Relaxed structures: FeNi6

Films of FeNi6 with (100) faces were cut to different thicknesses. Each has the bulk's composition, and bare surfaces. Indices refer to the conventional cell of the ordered crystal (I4/mmm). On the cubic axes of the simpler crystal in which Fe and Ni aren't told apart, (100) is of the type {110}. The in-plane lattice was held at the bulk's, and all atoms relaxed.

The (100) surface of FeNi6 (I4/mmm), 3.7 Å film, spin-polarized, relaxed in r2SCAN:
21
Lattice="24.482 0 0 0 2.4738 0 0 0 15.453" pbc="T T F"
Ni 1.77 1.237 6.572
Ni 5.236 1.237 6.589
Ni 8.704 1.237 6.58
Fe 12.241 1.237 6.581
Ni 15.778 1.237 6.58
Ni 19.246 1.237 6.589
Ni 22.712 1.237 6.572
Fe 0 0 7.726
Ni 3.491 0 7.726
Ni 6.981 0 7.726
Ni 10.466 0 7.726
Ni 14.016 0 7.726
Ni 17.501 0 7.726
Ni 20.991 0 7.726
Ni 1.77 1.237 8.881
Ni 5.236 1.237 8.864
Ni 8.704 1.237 8.873
Fe 12.241 1.237 8.871
Ni 15.778 1.237 8.873
Ni 19.246 1.237 8.864
Ni 22.712 1.237 8.881

The (100) surface of FeNi6 (I4/mmm), 3.7 Å film, spin-polarized, relaxed in PBEsol:
21
Lattice="24.3966 0 0 0 2.4529 0 0 0 15.453" pbc="T T F"
Ni 1.714 1.226 6.568
Ni 5.177 1.226 6.596
Ni 8.65 1.226 6.591
Fe 12.198 1.226 6.606
Ni 15.747 1.226 6.591
Ni 19.22 1.226 6.596
Ni 22.683 1.226 6.568
Fe 0 0 7.726
Ni 3.431 0 7.726
Ni 6.92 0 7.726
Ni 10.415 0 7.726
Ni 13.982 0 7.726
Ni 17.476 0 7.726
Ni 20.965 0 7.726
Fe 12.198 1.226 8.847
Ni 1.714 1.226 8.885
Ni 5.177 1.226 8.857
Ni 8.65 1.226 8.862
Ni 15.747 1.226 8.862
Ni 19.22 1.226 8.857
Ni 22.683 1.226 8.885

The (100) surface of FeNi6 (I4/mmm), 4.9 Å film, spin-polarized, relaxed in r2SCAN (doubtful: the cells may differ in a second way, such as a distortion that only some of them made, so their differences needn't come from the stated change):
28
Lattice="24.482 0 0 0 2.4738 0 0 0 16.6794" pbc="T T F"
Ni 1.803 1.237 6.453
Ni 5.363 1.237 6.534
Ni 19.119 1.237 6.534
Ni 22.679 1.237 6.453
Ni 8.766 1.237 6.67
Ni 15.716 1.237 6.67
Fe 12.241 1.237 6.762
Fe 0 0 7.524
Ni 3.547 0 7.545
Ni 20.935 0 7.545
Ni 7.037 0 7.771
Ni 10.446 0 7.838
Ni 14.036 0 7.838
Ni 17.445 0 7.771
Ni 1.795 1.237 8.841
Ni 22.687 1.237 8.841
Ni 5.204 1.237 8.909
Ni 19.278 1.237 8.909
Ni 8.694 1.237 9.134
Ni 15.788 1.237 9.134
Fe 12.241 1.237 9.156
Fe 0 0 9.917
Ni 3.475 0 10.01
Ni 21.007 0 10.01
Ni 6.878 0 10.146
Ni 17.604 0 10.146
Ni 10.438 0 10.227
Ni 14.044 0 10.227

The (100) surface of FeNi6 (I4/mmm), 4.9 Å film, spin-polarized, relaxed in PBEsol:
28
Lattice="24.3966 0 0 0 2.4529 0 0 0 16.6794" pbc="T T F"
Ni 1.748 1.226 6.576
Ni 5.26 1.226 6.602
Ni 8.702 1.226 6.613
Fe 12.198 1.226 6.631
Ni 15.694 1.226 6.613
Ni 19.137 1.226 6.602
Ni 22.649 1.226 6.576
Fe 0 0 7.657
Ni 3.501 0 7.651
Ni 6.986 0 7.703
Ni 10.438 0 7.7
Ni 13.958 0 7.7
Ni 17.41 0 7.703
Ni 20.895 0 7.651
Ni 1.76 1.226 8.98
Ni 5.212 1.226 8.977
Ni 8.697 1.226 9.029
Fe 12.198 1.226 9.023
Ni 15.699 1.226 9.029
Ni 19.184 1.226 8.977
Ni 22.636 1.226 8.98
Fe 0 0 10.048
Ni 3.496 0 10.066
Ni 6.939 0 10.077
Ni 10.45 0 10.103
Ni 13.946 0 10.103
Ni 17.458 0 10.077
Ni 20.901 0 10.066

The (100) surface of FeNi6 (I4/mmm), 6.1 Å film, spin-polarized, relaxed in r2SCAN:
35
Lattice="24.482 0 0 0 2.4738 0 0 0 17.9059" pbc="T T F"
Ni 1.805 1.237 6.554
Ni 5.231 1.237 6.574
Ni 8.68 1.237 6.583
Fe 12.241 1.237 6.553
Ni 15.802 1.237 6.583
Ni 19.25 1.237 6.574
Ni 22.677 1.237 6.554
Fe 0 0 7.6
Ni 10.465 0 7.637
Ni 14.017 0 7.637
Ni 3.49 0 7.697
Ni 6.983 0 7.689
Ni 17.499 0 7.689
Ni 20.992 0 7.697
Ni 1.705 1.237 8.953
Ni 5.233 1.237 8.953
Ni 8.756 1.237 8.953
Fe 12.241 1.237 8.953
Ni 15.726 1.237 8.953
Ni 19.249 1.237 8.953
Ni 22.777 1.237 8.953
Ni 3.49 0 10.209
Ni 6.983 0 10.216
Ni 17.499 0 10.216
Ni 20.992 0 10.209
Fe 0 0 10.306
Ni 10.465 0 10.269
Ni 14.017 0 10.269
Ni 5.231 1.237 11.332
Ni 8.68 1.237 11.322
Ni 15.802 1.237 11.322
Ni 19.25 1.237 11.332
Ni 1.805 1.237 11.352
Fe 12.241 1.237 11.353
Ni 22.677 1.237 11.352

The (100) surface of FeNi6 (I4/mmm), 6.1 Å film, spin-polarized, relaxed in PBEsol:
35
Lattice="24.3966 0 0 0 2.4529 0 0 0 17.9059" pbc="T T F"
Ni 1.77 1.226 6.579
Ni 5.222 1.226 6.608
Ni 8.688 1.226 6.598
Fe 12.198 1.226 6.567
Ni 15.708 1.226 6.598
Ni 19.174 1.226 6.608
Ni 22.626 1.226 6.579
Fe 0 0 7.623
Ni 3.483 0 7.701
Ni 6.963 0 7.691
Ni 10.453 0 7.674
Ni 13.944 0 7.674
Ni 17.433 0 7.691
Ni 20.913 0 7.701
Ni 1.712 1.226 8.953
Ni 5.225 1.226 8.953
Ni 8.698 1.226 8.953
Fe 12.198 1.226 8.953
Ni 15.698 1.226 8.953
Ni 19.172 1.226 8.953
Ni 22.685 1.226 8.953
Ni 3.483 0 10.205
Ni 6.963 0 10.215
Ni 10.453 0 10.232
Ni 13.944 0 10.232
Ni 17.433 0 10.215
Ni 20.913 0 10.205
Fe 0 0 10.283
Ni 1.77 1.226 11.326
Ni 5.222 1.226 11.298
Ni 8.688 1.226 11.308
Fe 12.198 1.226 11.339
Ni 15.708 1.226 11.308
Ni 19.174 1.226 11.298
Ni 22.626 1.226 11.326
